Tetragonal KCdPO4 from first principles

KCdPO4 was modelled from NaCdPS4 (I-4) by replacing S by O, then replacing Na by K.

We optimised the atoms and lattice with plane-wave r2SCAN in our DFT code, keeping the symmetry. We then ran G0W0@r2SCAN (VASP) on the result. For comparison we relaxed it with PBEsol (our DFT code).

Computing times, on virtual CPUs of a shared AMD EPYC server
Method | k-points | One run
r2SCAN (our DFT code) | 7×7×7 | 48 s on 1 CPU
PBEsol (our DFT code) | 7×7×7 | 35 s on 1 CPU
r2SCAN (our DFT code, second run) | 7×7×7 | 35 s on 1 CPU
TASK (VASP) | 7×7×7 | not given
HSE06 (VASP) | 4×4×4 | not given
r2SCAN0 (our DFT code) | 4×4×4 | 65 s on 1 CPU
G0W0@r2SCAN (VASP) | 4×4×4 | not given
evGW0@r2SCAN (VASP) | 4×4×4 | not given
G0W0+BSE (VASP) | 7×7×7 | not given
One run is the wall time to compute the 7-atom cell from scratch, at fixed geometry with those k-points, plus any analysis of its bands, orbitals and charges, which differs between methods. The time of a method with +BSE in its name includes its semilocal bands and screening, but not the run whose gap it borrows.

The G0W0@r2SCAN gap is rough, as its basis and k-mesh aren't fully converged. The formation energy's elemental references include orthorhombic P.

The crystal is tetragonal (I-4). Its primitive cell in POSCAR format:
KCdPO4
1.0
3.9285 -2.8249 -2.8249
3.9285 2.8249 2.8249
-3.9285 -2.8249 2.8249
K P O Cd
1 1 4 1
Direct
0 0 0
0.25 0.75 0.5
0.2406 0.6663 0.188
0.3337 0.5218 0.5743
0.4782 0.0526 0.812
0.9474 0.7594 0.4257
0.5 0.5 0

At 0 K, r2SCAN finds no imaginary vibration at the zone centre, though the machine-learned potential MACE-MPA-0+D3(BJ) finds it unstable, with imaginary vibration in a supercell of 56 atoms (down to 50i cm⁻¹).

Band gap (eV): r2SCAN gives 3.82, G0W0@r2SCAN gives 6.10, PBEsol gives 3.30
Formation energy (eV/atom): r2SCAN gives −2.165, PBEsol gives −2.028
Volume per atom (Å³): r2SCAN gives 17.91, PBEsol gives 17.78
Mean static permittivity: PBEsol gives 8.0
Bulk modulus (GPa): PBEsol gives 47

In r2SCAN the gap is indirect; the valence edge is mainly O p; the conduction edge is mainly K s, Cd s and O s. The self-consistent evGW0@r2SCAN in the program VASP gives a band gap of 6.38 eV. Excitons were added by the Bethe-Salpeter equation (G0W0+BSE, in VASP), on r2SCAN bands moved rigidly to the gap of G0W0@r2SCAN. In tests, such excitons' binding energies lay 10 to 90% above those of published calculations. The ions are held still. In a polar crystal their screening weakens the real binding, at times severalfold if it is well under 1 eV. The equation's k-mesh and limited bands can put its refractive index 5% off, or 10% near the absorption edge. Too narrow a borrowed gap puts the excitons too low by as much, and an index too high. In G0W0+BSE, the lowest direct exciton's binding energy is 1.33 eV, the lowest bright exciton's energy is 5.33 eV and the mean refractive index at 589 nm is 1.56. The binding energy counts from the smallest direct gap, and that exciton is dark or weak.